Relaxed structures: SnSi5

One point defect at a time was put into SnSi5: Sn-on-Si antisite (site 2 of 5); Sn vacancy; O interstitial. The perfect cell has 24 atoms. Its lattice was held, and the atoms relaxed.

SnSi5 (P2/m), relaxed in PBE (VASP):
{"group": "P2/m", "cell": {"a": 5.641, "b": 3.997, "c": 12.02, "beta": 90.21}, "sites": [["Si", "2m", 0.0878, 0, 0.9098], ["Si", "2m", 0.1302, 0, 0.5803], ["Si", "2m", 0.1308, 0, 0.2611], ["Si", "2n", 0.3644, 0.5, 0.2703], ["Si", "2n", 0.3715, 0.5, 0.5777], ["Sn", "2n", 0.3671, 0.5, 0.9023]]}

A neutral Sn-on-Si antisite (site 2 of 5) in SnSi5 (P2/m), 24-atom cell, relaxed in PBE (VASP):
24
Lattice="-5.6414 3.9971 -0.0101 5.6414 3.9971 0.0101 -0.0215 3.9971 -12.0195" pbc="T T T"
Si 0.461 3.997 -10.968
Sn 2.033 5.996 -10.821
Si 0.473 7.994 -10.799
Sn 2.033 9.993 -10.821
Si -0.771 3.997 -8.937
Si -2.079 5.993 -8.771
Si 3.563 5.999 -8.761
Si -0.78 7.994 -8.807
Si 0.723 3.997 -7.071
Si -3.584 6.001 -6.97
Si 2.057 5.99 -6.96
Si 0.719 7.994 -6.947
Si -0.796 3.997 -5.238
Si -2.096 5.992 -5.141
Si 3.545 6 -5.131
Si -0.742 7.994 -5.045
Si -3.478 5.863 -3.265
Si 2.163 6.128 -3.255
Sn 0.738 3.997 -3.127
Si 0.739 7.994 -3.149
Sn -2.073 1.999 -1.133
Sn -2.073 5.995 -1.133
Si -0.491 7.994 -1.11
Si -0.543 3.997 -0.873

A neutral Sn vacancy in SnSi5 (P2/m), 24-atom cell, relaxed in PBE (VASP):
23
Lattice="-5.6414 3.9971 -0.0101 5.6414 3.9971 0.0101 -0.0215 3.9971 -12.0195" pbc="T T T"
Sn 2.73 9.993 -11.946
Si -5.02 7.801 -11.036
Si 0.621 8.187 -11.025
Sn 2.002 5.996 -10.779
Si -2.001 5.996 -9.133
Si -0.673 3.941 -8.954
Si -0.673 8.051 -8.954
Si 3.572 5.996 -8.681
Si -3.511 5.996 -7.14
Si 0.703 3.98 -6.946
Si 0.703 8.011 -6.946
Si 2.063 5.996 -6.793
Si -2.144 5.996 -5.124
Si -0.785 3.98 -4.973
Si -0.785 8.011 -4.973
Si 3.429 5.996 -4.776
Si -3.652 5.996 -3.235
Si 0.591 3.939 -2.966
Si 0.591 8.053 -2.966
Si 1.915 5.996 -2.783
Sn -2.076 5.996 -1.138
Si -0.712 3.784 -0.901
Si 4.929 4.211 -0.891

A neutral O interstitial in SnSi5 (P2/m), 24-atom cell, spin-polarized, relaxed in PBE (VASP):
25
Lattice="-5.6414 3.9971 -0.0101 5.6414 3.9971 0.0101 -0.0215 3.9971 -12.0195" pbc="T T T"
Si -5.105 7.994 -10.925
Sn 2.056 6.045 -10.784
Sn 2.056 9.943 -10.784
Si 0.405 7.994 -10.668
Si -0.673 3.997 -8.871
Si -2.021 5.967 -8.742
Si 3.621 6.025 -8.732
Si -0.764 7.994 -8.671
Si 0.855 3.997 -7.01
Si -3.486 5.975 -6.924
Si 2.155 6.017 -6.914
Si 0.793 7.994 -6.865
Si -0.599 3.997 -5.124
Si -1.952 5.964 -5.119
Si 3.69 6.028 -5.109
Si -0.671 7.994 -4.991
Si 1.014 3.997 -3.367
Si -3.442 5.94 -3.335
Si 2.2 6.052 -3.325
Si 0.82 7.994 -3.126
O 0.519 3.997 -1.783
Sn -2.111 1.911 -1.135
Sn -2.111 6.084 -1.135
Si -0.396 7.994 -1.069
Si -0.718 3.997 -0.686
